Relaxed structures: SrCaAu2In2

In SrCaAu2In2, a fraction x of the Sr atoms was replaced by Ba. Every composition used one cell of 12 atoms with 2 of these sites, and the atoms and the lattice relaxed.

SrCaAu2In2 (C2/m), relaxed in r2SCAN (VASP):
{"group": "C2/m", "cell": {"a": 8.387, "b": 4.842, "c": 7.596, "beta": 90.02}, "sites": [["Au", "4i", 0.1668, 0.5, 0.2871], ["Ca", "2c", 0, 0, 0.5], ["In", "4i", 0.1665, 0.5, 0.7141], ["Sr", "2a", 0, 0, 0]]}

SrCaAu2In2 (C2/m), relaxed in PBEsol (VASP):
{"group": "C2/m", "cell": {"a": 8.337, "b": 4.81, "c": 7.422, "beta": 90.0}, "sites": [["Au", "4i", 0.1667, 0.5, 0.2863], ["Ca", "2c", 0, 0, 0.5], ["In", "4i", 0.1664, 0.5, 0.7146], ["Sr", "2a", 0, 0, 0]]}

BaSrCa2Au4In4 (C2/m), relaxed in PBEsol (VASP):
{"group": "C2/m", "cell": {"a": 17.348, "b": 4.819, "c": 8.377, "beta": 118.66}, "sites": [["Au", "4i", 0.1467, 0, 0.8127], ["Au", "4i", 0.1487, 0.5, 0.3157], ["Ba", "2a", 0, 0, 0], ["Ca", "4i", 0.2488, 0.5, 0.7425], ["In", "4i", 0.1422, 0, 0.4782], ["In", "4i", 0.1518, 0.5, 0.9831], ["Sr", "2d", 0, 0.5, 0.5]]}

BaCaAu2In2 (C2/m), relaxed in r2SCAN (VASP):
{"group": "C2/m", "cell": {"a": 8.457, "b": 4.853, "c": 8.062, "beta": 90.05}, "sites": [["Au", "4i", 0.1658, 0.5, 0.3062], ["Ba", "2a", 0, 0, 0], ["Ca", "2c", 0, 0, 0.5], ["In", "4i", 0.1671, 0.5, 0.6976]]}

BaCaAu2In2 (C2/m), relaxed in PBEsol (VASP):
{"group": "C2/m", "cell": {"a": 8.401, "b": 4.822, "c": 7.846, "beta": 90.05}, "sites": [["Au", "4i", 0.1659, 0.5, 0.304], ["Ba", "2a", 0, 0, 0], ["Ca", "2c", 0, 0, 0.5], ["In", "4i", 0.167, 0.5, 0.6987]]}
